Relaxed structures: BAl3P2As2

In BAl3P2As2, every P atom was replaced by N or Sb. Each began in the structure of BAl3P2As2, and the atoms and the lattice relaxed within its symmetry.

BAl3P2As2 (Cmm2), relaxed in r2SCAN (VASP):
{"group": "Cmm2", "cell": {"a": 7.548, "b": 7.602, "c": 5.359}, "sites": [["Al", "2a", 0, 0, 0.5083], ["Al", "4c", 0.25, 0.25, 0.9901], ["As", "4e", 0, 0.2707, 0.2723], ["B", "2b", 0, 0.5, 0.5108], ["P", "4d", 0.2262, 0.5, 0.728]]}

BAl3P2As2 (Cmm2), relaxed in vdW-DF-cx (SIESTA):
{"group": "Cmm2", "cell": {"a": 7.603, "b": 7.66, "c": 5.399}, "sites": [["Al", "2a", 0, 0, 0.5088], ["Al", "4c", 0.25, 0.25, 0.9897], ["As", "4e", 0, 0.2712, 0.2729], ["B", "2b", 0, 0.5, 0.5107], ["P", "4d", 0.2258, 0.5, 0.7277]]}

BAl3N2As2 (Cmm2), unstable to distortion according to a learned potential, relaxed in PBEsol (VASP):
{"group": "Cmm2", "cell": {"a": 6.047, "b": 7.222, "c": 5.033}, "sites": [["Al", "2a", 0, 0, 0.5566], ["Al", "4c", 0.25, 0.25, 0.8981], ["As", "4e", 0, 0.2708, 0.2924], ["B", "2b", 0, 0.5, 0.5837], ["N", "4d", 0.2201, 0.5, 0.7394]]}

BAl3N2As2 (Cmm2), unstable to distortion according to a learned potential, relaxed in vdW-DF-cx (SIESTA):
{"group": "Cmm2", "cell": {"a": 6.104, "b": 7.247, "c": 5.095}, "sites": [["Al", "2a", 0, 0, 0.5557], ["Al", "4c", 0.25, 0.25, 0.9013], ["As", "4e", 0, 0.271, 0.2913], ["B", "2b", 0, 0.5, 0.5812], ["N", "4d", 0.2204, 0.5, 0.7389]]}

BAl3Sb2As2 (Cmm2), relaxed in PBEsol (VASP):
{"group": "Cmm2", "cell": {"a": 8.023, "b": 8.106, "c": 5.708}, "sites": [["Al", "2a", 0, 0, 0.5225], ["Al", "4c", 0.25, 0.25, 0.9783], ["As", "4d", 0.2248, 0.5, 0.7295], ["B", "2b", 0, 0.5, 0.5147], ["Sb", "4e", 0, 0.2696, 0.2736]]}

BAl3Sb2As2 (Cmm2), relaxed in vdW-DF-cx (SIESTA):
{"group": "Cmm2", "cell": {"a": 8.102, "b": 8.166, "c": 5.758}, "sites": [["Al", "2a", 0, 0, 0.5214], ["Al", "4c", 0.25, 0.25, 0.9796], ["As", "4d", 0.2264, 0.5, 0.7304], ["B", "2b", 0, 0.5, 0.5135], ["Sb", "4e", 0, 0.269, 0.2725]]}
